Relaxed structures: Ba3HfTi2O9

A uniaxial stress strained Ba3HfTi2O9 along [100]. Positive strain is tensile. Indices refer to the conventional cell of the ordered crystal (Cmmm). On the cubic axes of the simpler crystal in which Ti and Hf aren't told apart, [100] is of the type <110>. The atoms and the rest of the lattice relaxed, so that the only stress is the imposed one.

Ba3HfTi2O9 (Cmmm), -2% uniaxial strain along [100], relaxed in PBE (VASP):
{"group": "Cmmm", "cell": {"a": 5.659, "b": 17.387, "c": 4.131}, "sites": [["Ba", "2c", 0, 0.5, 0.5], ["Ba", "4j", 0, 0.1703, 0.5], ["Hf", "2a", 0, 0, 0], ["O", "2d", 0, 0, 0.5], ["O", "4e", 0.25, 0.25, 0], ["O", "4j", 0, 0.3317, 0.5], ["O", "8p", 0.2426, 0.4137, 0], ["Ti", "4i", 0, 0.3324, 0]]}

Ba3HfTi2O9 (Cmmm), -1% uniaxial strain along [100], relaxed in PBE (VASP):
{"group": "Cmmm", "cell": {"a": 5.717, "b": 17.351, "c": 4.119}, "sites": [["Ba", "2c", 0, 0.5, 0.5], ["Ba", "4j", 0, 0.1704, 0.5], ["Hf", "2a", 0, 0, 0], ["O", "2d", 0, 0, 0.5], ["O", "4e", 0.25, 0.25, 0], ["O", "4j", 0, 0.3318, 0.5], ["O", "8p", 0.2424, 0.4138, 0], ["Ti", "4i", 0, 0.3325, 0]]}

Ba3HfTi2O9 (Cmmm), +1% uniaxial strain along [100], relaxed in PBE (VASP):
{"group": "Cmmm", "cell": {"a": 5.832, "b": 17.287, "c": 4.098}, "sites": [["Ba", "2c", 0, 0.5, 0.5], ["Ba", "4j", 0, 0.1706, 0.5], ["Hf", "2a", 0, 0, 0], ["O", "2d", 0, 0, 0.5], ["O", "4e", 0.25, 0.25, 0], ["O", "4j", 0, 0.332, 0.5], ["O", "8p", 0.2422, 0.414, 0], ["Ti", "4i", 0, 0.3329, 0]]}

Ba3HfTi2O9 (Cmmm), +2% uniaxial strain along [100], relaxed in PBE (VASP):
{"group": "Cmmm", "cell": {"a": 5.89, "b": 17.259, "c": 4.087}, "sites": [["Ba", "2c", 0, 0.5, 0.5], ["Ba", "4j", 0, 0.1707, 0.5], ["Hf", "2a", 0, 0, 0], ["O", "2d", 0, 0, 0.5], ["O", "4e", 0.25, 0.25, 0], ["O", "4j", 0, 0.3321, 0.5], ["O", "8p", 0.242, 0.4141, 0], ["Ti", "4i", 0, 0.3331, 0]]}

Ba3HfTi2O9 (Cmmm), +2% uniaxial strain along [100], other dimensions held, relaxed in PBE (VASP):
{"group": "Cmmm", "cell": {"a": 5.89, "b": 17.317, "c": 4.108}, "sites": [["Ba", "2c", 0, 0.5, 0.5], ["Ba", "4j", 0, 0.1708, 0.5], ["Hf", "2a", 0, 0, 0], ["O", "2d", 0, 0, 0.5], ["O", "4e", 0.25, 0.25, 0], ["O", "4j", 0, 0.3321, 0.5], ["O", "8p", 0.2421, 0.4141, 0], ["Ti", "4i", 0, 0.3331, 0]]}
